Relaxed structures from a DFT study of interstitial As in MgF2 (P42/mnm)

They can include metastable forms and reference structures, such as a clean host or a free molecule. Learned potentials proposed many of the starting structures, and made any amorphous part.

A periodic cell (AsF52Mg26, charge -1), relaxed in DD-RSH-CAM:
79
Lattice="9.2388 0 -3.0447 0 4.6194 -9.1341 4.6194 9.2388 0" pbc="T T T"
F 8.331 5.459 -10.842
Mg 11.493 11.537 -10.684
F 10.158 12.972 -10.679
Mg 6.92 6.88 -10.622
F 10.104 8.257 -10.6
F 8.346 10.139 -10.644
Mg 9.436 4.303 -9.277
F 5.697 6.203 -9.254
Mg 4.601 4.594 -9.167
F 1.426 5.939 -9.173
F 3.188 7.792 -9.155
F 7.587 8.055 -9.201
Mg 4.529 9.271 -9.205
F 6.004 10.606 -9.194
F 10.539 10.725 -9.19
F 12.514 12.236 -9.184
F 7.853 12.391 -9.171
Mg 9.237 9.189 -9.083
F 9.424 6.972 -7.811
F 5.543 12.799 -7.797
F 3.719 5.475 -7.676
As 8.205 5.597 -7.676
F 3.585 10.138 -7.661
Mg 6.944 11.456 -7.675
F 5.577 3.76 -7.627
Mg 2.303 6.86 -7.647
Mg 11.395 6.877 -7.63
Mg 6.513 7.185 -7.622
F 5.289 8.503 -7.617
F 10.489 8.853 -7.554
F 8.308 10.103 -7.613
F 12.9 10.131 -7.585
Mg 11.487 11.477 -7.598
F 1.604 5.728 -6.272
F 3.222 3.137 -6.15
Mg 4.546 4.626 -6.097
F 3.129 7.794 -6.103
Mg 9.253 9.248 -6.102
Mg 4.468 9.286 -6.066
F 5.983 10.623 -6.135
F 7.876 3.058 -6.037
Mg 9.381 4.392 -5.954
F 10.75 5.859 -5.978
F 5.719 6.196 -6.024
F 7.667 8.029 -6.041
F 10.532 10.766 -6.005
Mg 2.362 2.186 -4.582
F 1.047 3.504 -4.558
F 5.507 3.755 -4.587
F 3.619 5.462 -4.559
Mg 6.925 6.889 -4.627
Mg 11.531 6.899 -4.577
F 10.126 8.297 -4.599
F 5.459 8.367 -4.585
F 8.361 10.111 -4.554
F 12.911 10.082 -4.606
Mg 6.898 2.307 -4.532
F 10.168 3.59 -4.431
F 8.326 5.446 -4.431
Mg 4.577 4.62 -3.077
F 5.99 6.029 -3.08
F 3.184 7.771 -3.058
F 7.828 7.796 -3.077
F 12.422 7.79 -3.085
Mg 4.575 9.184 -3.069
Mg 9.236 9.193 -3.067
F 1.4 1.336 -3.037
F 5.984 1.39 -3.047
F 3.218 3.139 -3.035
F 7.806 3.175 -3.019
Mg 9.213 4.576 -2.97
F 10.614 5.995 -3.049
F 3.654 0.794 -1.574
F 5.452 3.74 -1.583
Mg 6.925 6.885 -1.568
F 5.507 8.287 -1.571
Mg 2.334 2.216 -1.53
F 3.691 5.527 -1.545
Mg 4.598 9.195 -0.087

A periodic cell (AsF52Mg26, charge -2, net moment 1 μB), relaxed in DD-RSH-CAM:
79
Lattice="9.2388 0 -3.0447 0 4.6194 -9.1341 4.6194 9.2388 0" pbc="T T T"
F 8.229 9.867 -10.975
F 8.331 5.504 -10.674
Mg 6.98 6.979 -10.701
Mg 11.519 11.508 -10.615
F 10.167 12.982 -10.644
F 10.268 8.618 -10.342
F 10.643 6.052 -9.157
F 8.281 11.356 -9.225
F 7.695 3.313 -9.061
As 2.325 4.621 -9.129
Mg 9.207 4.62 -9.137
Mg 4.782 4.821 -9.146
F 6.166 6.105 -9.126
F 3.295 7.908 -9.123
F 7.83 7.923 -9.14
Mg 4.63 9.243 -9.136
Mg 9.078 9.528 -9.122
F 5.966 10.579 -9.147
F 10.701 10.699 -9.043
Mg 6.921 11.565 -7.664
F 5.514 3.795 -7.589
F 8.355 5.577 -7.636
Mg 6.984 7.01 -7.584
Mg 11.502 6.998 -7.646
Mg 2.297 7.107 -7.586
F 5.556 8.366 -7.583
F 10.101 8.381 -7.586
F 3.714 10.14 -7.587
F 12.994 10.185 -7.582
Mg 11.54 11.589 -7.582
F 3.964 5.912 -7.353
F 8.197 10.008 -7.361
F 5.132 12.582 -7.368
F 10.61 6.086 -6.159
F 7.837 3.225 -6.092
F 3.197 3.253 -6.085
Mg 4.621 4.683 -6.069
Mg 9.234 4.67 -6.138
F 6.151 5.997 -6.059
F 12.348 7.87 -6.122
Mg 4.646 9.269 -6.068
F 10.661 10.643 -6.09
F 7.888 7.783 -6.024
F 3.212 7.943 -6.005
Mg 9.264 9.199 -6.044
F 6.052 10.609 -6.018
F 10.303 3.864 -4.823
Mg 2.32 2.315 -4.567
Mg 6.959 2.279 -4.599
F 0.875 3.727 -4.589
F 5.505 3.684 -4.599
F 8.398 5.487 -4.595
Mg 11.514 6.857 -4.597
F 5.546 8.303 -4.59
F 12.984 10.072 -4.593
F 3.714 5.564 -4.546
Mg 6.997 6.87 -4.537
F 10.143 8.291 -4.546
F 8.384 10.14 -4.548
F 6.183 1.317 -3.12
F 1.443 1.376 -3.05
F 7.798 3.168 -3.138
F 3.208 3.259 -3.118
Mg 9.42 4.339 -3.061
Mg 4.614 4.599 -3.068
F 6.047 5.928 -3.131
F 12.332 7.762 -3.056
Mg 4.638 9.184 -3.067
F 10.221 2.513 -2.959
F 10.668 5.944 -3.041
F 7.855 7.815 -3.024
Mg 13.718 9.044 -3.038
Mg 9.291 9.247 -3.045
F 4.124 1.282 -1.769
F 5.297 7.959 -1.78
F 3.704 5.503 -1.554
Mg 6.964 6.76 -1.55
Mg 2.338 2.303 -1.472
F 5.546 3.728 -1.55

A periodic cell (AsF52Mg26, charge -3), relaxed in DD-RSH-CAM:
79
Lattice="9.2388 0 -3.0447 0 4.6194 -9.1341 4.6194 9.2388 0" pbc="T T T"
F 8.262 9.928 -10.98
F 8.337 5.501 -10.689
Mg 6.976 6.964 -10.703
Mg 11.531 11.527 -10.611
F 10.163 12.989 -10.628
F 10.236 8.549 -10.34
Mg 9.219 4.606 -9.17
F 8.326 11.356 -9.16
As 2.323 4.622 -9.11
Mg 4.734 4.847 -9.106
F 10.625 6.037 -9.114
F 6.19 6.082 -9.129
F 3.281 7.902 -9.13
F 7.814 7.915 -9.14
Mg 4.631 9.244 -9.137
Mg 9.061 9.527 -9.136
F 5.982 10.585 -9.142
F 10.727 10.669 -9.059
F 7.678 3.325 -9.044
Mg 2.288 6.913 -7.664
Mg 11.484 7.019 -7.672
Mg 6.933 11.627 -7.665
F 5.52 3.772 -7.568
F 8.359 5.573 -7.648
Mg 6.97 6.99 -7.57
F 5.568 8.369 -7.584
F 10.075 8.396 -7.598
F 3.713 10.14 -7.597
F 12.98 10.18 -7.594
Mg 11.531 11.583 -7.583
F 5.067 12.514 -7.385
F 4.166 5.988 -7.346
F 8.163 9.995 -7.327
Mg 9.244 4.673 -6.153
F 10.606 6.101 -6.172
F 12.285 7.911 -6.161
F 7.848 3.22 -6.093
Mg 4.634 4.684 -6.064
Mg 4.632 9.253 -6.079
F 10.65 10.646 -6.088
F 3.225 3.239 -6.042
F 6.219 5.952 -6.015
F 7.889 7.769 -6.012
F 3.197 7.925 -6.038
Mg 9.251 9.195 -6.033
F 6.042 10.604 -6.004
F 10.337 3.879 -4.86
Mg 2.32 2.313 -4.565
Mg 6.965 2.284 -4.6
F 0.877 3.725 -4.604
F 5.52 3.689 -4.587
F 8.426 5.475 -4.583
Mg 11.522 6.872 -4.611
F 5.533 8.29 -4.593
F 12.975 10.095 -4.614
F 3.725 5.579 -4.545
Mg 7.014 6.85 -4.506
F 10.136 8.293 -4.536
F 8.383 10.14 -4.535
F 6.194 1.311 -3.134
F 1.418 1.385 -3.084
F 7.775 3.195 -3.127
F 3.221 3.264 -3.132
Mg 9.439 4.341 -3.052
Mg 4.628 4.616 -3.06
F 6.061 5.945 -3.097
F 7.872 7.835 -3.061
F 12.304 7.786 -3.06
Mg 4.623 9.184 -3.074
F 10.178 2.513 -3.036
F 10.684 5.952 -3.039
Mg 9.283 9.261 -3.017
F 4.175 1.343 -1.759
F 5.114 7.894 -1.787
F 3.694 5.502 -1.554
Mg 2.328 2.234 -1.464
F 5.548 3.726 -1.542
Mg 6.973 6.961 -1.469
Mg 4.52 9.016 -0.034

A periodic cell (AsF52Mg26, charge +2, net moment 1 μB), relaxed in DD-RSH-CAM:
79
Lattice="9.2388 0 -3.0447 0 4.6194 -9.1341 4.6194 9.2388 0" pbc="T T T"
F 10.321 8.324 -10.977
Mg 6.904 6.744 -10.667
F 8.097 10.088 -10.658
Mg 11.636 11.663 -10.703
F 8.326 5.447 -10.649
F 10.181 12.949 -10.643
Mg 4.626 4.551 -9.126
Mg 9.266 4.638 -9.104
F 1.445 5.994 -9.12
F 5.97 5.964 -9.107
F 10.638 6.169 -9.101
F 7.827 7.541 -9.106
F 3.312 7.711 -9.131
As 10.144 8.928 -9.11
Mg 4.416 9.25 -9.112
Mg 7.24 9.285 -9.115
F 6.002 10.709 -9.105
F 10.705 10.681 -9.118
F 7.849 12.398 -9.116
F 12.5 12.441 -9.118
F 5.74 8.493 -7.776
F 5.591 3.692 -7.602
F 0.942 3.799 -7.58
F 3.737 5.381 -7.576
F 8.339 5.439 -7.573
Mg 6.915 6.739 -7.554
Mg 2.449 6.776 -7.642
F 3.674 10.103 -7.558
F 8.101 10.088 -7.57
F 12.914 10.109 -7.622
Mg 11.666 11.636 -7.518
Mg 6.926 11.711 -7.51
F 10.314 8.344 -7.259
Mg 4.694 4.541 -6.05
Mg 9.309 4.614 -6.067
F 5.994 6.011 -6.054
F 10.702 6.005 -6.074
F 3.414 7.722 -6.123
F 7.813 7.803 -6.117
Mg 4.706 9.269 -6.061
F 6 10.729 -6.064
F 10.602 10.705 -6.1
F 3.279 3.189 -6.018
F 7.902 3.212 -6.016
Mg 9.164 9.28 -5.985
F 10.17 3.733 -4.552
F 0.972 3.759 -4.565
F 8.327 5.533 -4.592
Mg 6.928 6.936 -4.565
Mg 11.532 6.953 -4.566
F 5.568 8.38 -4.561
F 12.937 10.137 -4.557
Mg 2.329 2.334 -4.503
Mg 6.938 2.294 -4.538
F 5.584 3.712 -4.501
F 3.769 5.426 -4.55
Mg 2.489 6.82 -4.491
F 10.139 8.356 -4.528
F 8.293 10.143 -4.511
Mg 9.166 4.647 -3.109
F 7.859 7.831 -3.07
F 12.525 7.817 -3.075
F 1.38 1.444 -3.036
F 5.981 1.401 -3.034
F 3.3 3.19 -2.973
F 7.831 3.165 -2.976
Mg 4.673 4.629 -3.012
F 6 6.084 -3.026
F 10.632 6.068 -2.993
F 3.317 7.777 -3.013
Mg 9.227 9.231 -3.019
Mg 4.62 9.261 -3.036
Mg 6.911 7.092 -1.584
F 3.695 0.846 -1.495
Mg 2.302 2.281 -1.519
F 3.707 5.491 -1.511
F 5.545 8.406 -1.519
F 5.766 3.867 -1.294
Mg 0.016 0.028 -0.009

A periodic cell (AsF52Mg26, charge +2, atomic moments summing to 0.6 μB), relaxed in r2SCAN:
79
Lattice="9.2388 0 -3.0447 0 4.6194 -9.1341 4.6194 9.2388 0" pbc="T T T"
F 10.299 8.264 -10.971
F 8.297 5.43 -10.657
Mg 6.9 6.754 -10.673
F 8.132 10.092 -10.661
Mg 11.63 11.666 -10.688
F 10.209 12.991 -10.653
Mg 4.63 4.558 -9.123
Mg 9.266 4.656 -9.104
F 1.426 5.986 -9.133
F 5.945 6.006 -9.105
F 10.595 6.192 -9.106
F 7.894 7.531 -9.108
F 3.331 7.704 -9.13
As 10.168 8.965 -9.11
Mg 4.42 9.27 -9.108
Mg 7.261 9.283 -9.114
F 5.981 10.718 -9.1
F 10.617 10.823 -9.117
F 7.877 12.382 -9.119
F 12.54 12.443 -9.12
F 5.757 8.492 -7.765
F 5.627 3.739 -7.596
F 0.964 3.82 -7.582
F 3.707 5.359 -7.566
F 8.313 5.428 -7.56
Mg 2.433 6.77 -7.645
F 8.132 10.096 -7.568
F 12.874 10.085 -7.639
Mg 6.912 6.75 -7.549
F 3.639 10.093 -7.54
Mg 11.664 11.641 -7.535
Mg 6.936 11.716 -7.509
F 10.284 8.268 -7.26
Mg 9.309 4.603 -6.064
F 10.685 5.992 -6.062
F 3.418 7.699 -6.123
F 7.825 7.812 -6.119
Mg 4.702 9.25 -6.065
F 5.988 10.728 -6.068
F 10.587 10.695 -6.122
F 3.311 3.169 -6.009
F 7.93 3.193 -6.016
Mg 4.698 4.547 -6.043
F 5.961 6.037 -6.045
Mg 9.166 9.282 -5.995
F 1 3.773 -4.574
F 8.309 5.528 -4.602
Mg 6.931 6.937 -4.563
Mg 11.53 6.944 -4.559
F 5.58 8.377 -4.553
F 12.907 10.116 -4.559
Mg 2.33 2.331 -4.501
Mg 6.939 2.289 -4.548
F 5.618 3.723 -4.504
F 10.191 3.73 -4.536
F 3.748 5.413 -4.545
Mg 2.47 6.815 -4.494
F 10.16 8.359 -4.533
F 8.272 10.133 -4.512
Mg 9.162 4.654 -3.102
F 7.893 7.816 -3.075
F 12.551 7.791 -3.073
F 1.349 1.443 -3.041
F 5.956 1.42 -3.049
F 3.32 3.183 -2.966
F 7.842 3.168 -2.978
Mg 4.685 4.617 -3.006
F 6 6.076 -3.02
F 10.611 6.057 -2.977
F 3.323 7.766 -3.014
Mg 9.229 9.237 -3.025
Mg 4.605 9.254 -3.042
Mg 6.922 7.091 -1.584
F 3.668 0.833 -1.493
Mg 2.3 2.276 -1.52
F 3.693 5.495 -1.518
F 5.552 8.4 -1.525
F 5.78 3.869 -1.307
Mg 0.01 0.017 -0.012

A periodic cell (AsF52Mg26, atomic moments summing to 0.6 μB), relaxed in r2SCAN:
79
Lattice="9.2388 0 -3.0447 0 4.6194 -9.1341 4.6194 9.2388 0" pbc="T T T"
Mg 13.784 13.77 -12.166
F 10.268 8.844 -10.855
F 8.219 10.137 -10.652
Mg 11.457 11.42 -10.67
F 10.152 12.895 -10.666
F 8.041 5.214 -10.635
Mg 6.946 6.897 -10.621
As 10.271 6.923 -10.188
F 3.342 7.874 -9.321
Mg 4.667 4.533 -9.162
Mg 4.66 9.331 -9.213
Mg 9.101 4.41 -9.1
F 5.972 6.02 -9.104
Mg 9.151 9.252 -9.107
F 10.56 10.619 -9.067
F 6.031 10.653 -9.075
F 12.419 12.249 -9.136
F 7.846 12.443 -9.144
F 7.615 7.97 -9.03
F 5.568 3.658 -7.599
F 3.862 5.405 -7.596
F 8.235 5.428 -7.616
Mg 6.916 6.873 -7.583
Mg 3.456 7.224 -7.551
F 5.289 8.166 -7.582
F 3.656 10.007 -7.59
F 8.312 10.172 -7.573
Mg 11.518 11.482 -7.555
Mg 6.966 11.606 -7.6
F 5.505 12.92 -7.59
F 10.134 8.326 -7.542
F 12.956 10.169 -7.515
Mg 9.221 4.567 -6.105
F 5.968 6.032 -6.068
F 7.783 7.852 -6.107
Mg 9.208 9.238 -6.064
F 6.056 10.654 -6.125
F 3.233 3.204 -6.046
F 7.793 3.186 -6.034
Mg 4.68 4.523 -6.038
F 10.605 5.992 -6.05
Mg 4.674 9.372 -5.962
F 10.584 10.639 -6.047
F 3.489 7.868 -5.755
F 1.413 5.533 -5.643
F 8.242 5.536 -4.662
F 10.117 3.727 -4.564
F 3.762 5.503 -4.551
Mg 11.529 6.946 -4.578
Mg 6.899 6.956 -4.556
F 10.147 8.359 -4.569
Mg 2.305 2.288 -4.541
Mg 6.919 2.259 -4.524
F 0.746 3.475 -4.507
F 5.556 3.673 -4.521
Mg 2.316 6.886 -4.499
F 5.628 8.425 -4.507
F 12.825 10.031 -4.546
F 8.301 10.126 -4.545
Mg 9.113 4.728 -3.144
F 6.015 6.011 -3.059
F 10.5 6.138 -3.147
F 1.41 1.357 -3.049
F 5.976 1.417 -3.009
F 3.199 3.218 -3.048
F 7.862 3.187 -3.02
Mg 4.622 4.596 -3.041
F 12.478 7.677 -3.012
F 3.217 7.817 -3.025
F 7.852 7.811 -3.032
Mg 4.619 9.221 -2.98
Mg 9.237 9.227 -3.032
F 3.709 5.55 -1.558
F 3.738 0.887 -1.507
Mg 2.275 2.281 -1.534
F 5.574 3.741 -1.539
Mg 6.898 6.935 -1.523
F 5.439 8.198 -1.522
F 1.291 1.203 -0.341

A periodic cell (AsF52Mg26, atomic moments summing to 0.6 μB), relaxed in r2SCAN:
79
Lattice="9.2388 0 -3.0447 0 4.6194 -9.1341 4.6194 9.2388 0" pbc="T T T"
F 8.342 5.561 -10.72
Mg 6.893 6.95 -10.74
F 10.212 8.355 -10.724
F 8.426 10.27 -10.705
Mg 11.545 11.562 -10.69
F 10.09 12.875 -10.652
F 5.528 6.058 -9.586
F 7.866 8.139 -9.471
Mg 4.443 4.485 -9.168
Mg 9.285 4.582 -9.163
F 10.657 5.987 -9.206
F 3.213 7.777 -9.174
Mg 4.513 9.232 -9.189
Mg 9.379 9.313 -9.249
F 12.595 12.325 -9.206
F 1.4 5.981 -9.13
F 5.991 10.555 -9.139
F 10.692 10.665 -9.127
F 7.717 12.36 -9.142
As 6.909 5.665 -8.086
Mg 7.215 8.097 -7.673
F 3.616 10.123 -7.657
F 5.507 12.929 -7.659
F 5.208 3.411 -7.612
F 3.677 5.474 -7.627
Mg 2.325 6.909 -7.635
Mg 11.479 6.863 -7.611
F 10.048 8.296 -7.639
F 5.387 8.452 -7.605
F 8.167 9.928 -7.614
F 12.894 10.181 -7.586
Mg 6.837 11.515 -7.613
Mg 11.554 11.659 -7.635
F 8.853 5.655 -7.447
F 3.12 3.147 -6.099
F 7.839 3.27 -6.09
Mg 4.526 4.537 -6.08
F 3.138 7.837 -6.066
Mg 4.477 9.268 -6.06
F 5.984 10.563 -6.102
F 10.685 10.633 -6.131
Mg 9.377 4.532 -6.009
F 10.747 5.956 -5.994
Mg 9.359 9.264 -6.014
F 7.884 7.957 -5.911
F 5.803 5.911 -5.739
Mg 2.295 2.239 -4.558
Mg 6.92 2.316 -4.594
F 0.913 3.612 -4.573
F 5.422 3.584 -4.567
F 3.558 5.414 -4.556
F 8.367 5.526 -4.592
Mg 6.891 6.891 -4.562
Mg 11.584 6.945 -4.561
F 5.485 8.346 -4.586
F 8.373 10.168 -4.563
F 12.939 10.158 -4.589
F 10.161 3.636 -4.501
F 10.192 8.329 -4.533
F 1.344 1.376 -3.061
F 6.017 1.362 -3.1
F 7.811 3.257 -3.102
Mg 4.572 4.591 -3.081
Mg 9.233 4.643 -3.067
F 10.662 6.015 -3.073
F 7.803 7.803 -3.072
F 3.158 7.859 -3.09
Mg 4.58 9.222 -3.066
Mg 13.846 9.247 -3.077
F 3.181 3.167 -3.018
F 5.99 5.97 -3.032
F 12.458 7.855 -3.049
Mg 9.215 9.201 -3.035
F 3.496 0.71 -1.591
F 5.496 3.741 -1.565
F 3.713 5.552 -1.55
Mg 6.874 6.885 -1.558
Mg 2.289 2.229 -1.531
F 5.471 8.285 -1.548

A periodic cell (AsF52Mg26, charge -2, atomic moments summing to 0.5 μB), relaxed in r2SCAN:
79
Lattice="9.2388 0 -3.0447 0 4.6194 -9.1341 4.6194 9.2388 0" pbc="T T T"
Mg 6.93 6.977 -10.693
F 10.16 8.364 -10.661
F 8.327 10.161 -10.67
F 10.194 12.968 -10.676
F 8.328 5.523 -10.629
Mg 11.583 11.531 -10.648
F 5.657 6.439 -9.405
F 7.722 12.595 -9.383
F 12.813 12.195 -9.339
F 1.383 6.068 -9.155
F 3.255 7.888 -9.205
F 7.834 7.883 -9.177
Mg 4.687 9.273 -9.178
Mg 0.046 4.602 -9.091
Mg 4.676 4.628 -9.104
Mg 9.36 4.615 -9.112
Mg 9.246 9.264 -9.14
F 6.076 10.674 -9.104
F 10.654 10.659 -9.131
F 1.032 3.736 -7.66
F 3.741 5.617 -7.692
F 9.329 6.064 -7.682
Mg 2.391 7.02 -7.669
Mg 6.835 7.06 -7.667
F 3.647 10.04 -7.675
As 6.926 4.631 -7.601
Mg 11.285 6.786 -7.612
F 5.526 8.433 -7.617
F 10.203 8.449 -7.611
F 8.263 10.048 -7.613
F 12.94 10.063 -7.61
Mg 11.634 11.435 -7.561
Mg 7.18 11.712 -7.613
F 4.519 3.194 -7.545
F 1.624 5.895 -6.344
Mg 4.487 4.644 -6.111
Mg 9.173 4.63 -6.119
F 7.813 7.838 -6.095
F 3.187 7.864 -6.063
Mg 4.615 9.247 -6.09
Mg 9.222 9.234 -6.085
F 6.041 10.632 -6.118
F 10.634 10.616 -6.05
F 5.65 6.303 -5.881
F 8.194 2.817 -5.823
F 2.986 3.362 -5.837
F 10.743 5.905 -5.841
F 5.52 3.735 -4.595
Mg 6.885 6.966 -4.576
F 10.14 8.338 -4.553
F 8.307 10.135 -4.564
Mg 2.217 2.238 -4.512
Mg 6.918 2.281 -4.534
F 0.867 3.642 -4.488
F 10.197 3.753 -4.511
F 3.574 5.521 -4.519
F 8.274 5.528 -4.548
Mg 11.595 6.969 -4.525
F 5.584 8.457 -4.505
F 12.839 9.984 -4.45
Mg 9.248 4.643 -3.064
Mg 4.562 4.657 -3.089
F 5.966 6.066 -3.083
F 3.153 7.823 -3.077
F 7.848 7.816 -3.072
F 1.355 1.369 -2.975
F 5.979 1.427 -3.046
F 3.226 3.191 -3.025
F 7.869 3.213 -3.046
F 10.619 6.064 -3.018
F 12.501 7.812 -3.006
Mg 4.541 9.225 -3.003
Mg 9.22 9.238 -3.026
F 3.651 0.888 -1.578
F 5.627 3.893 -1.64
Mg 6.872 6.912 -1.566
Mg 2.304 2.32 -1.523
F 3.772 5.59 -1.502
F 5.454 8.288 -1.544
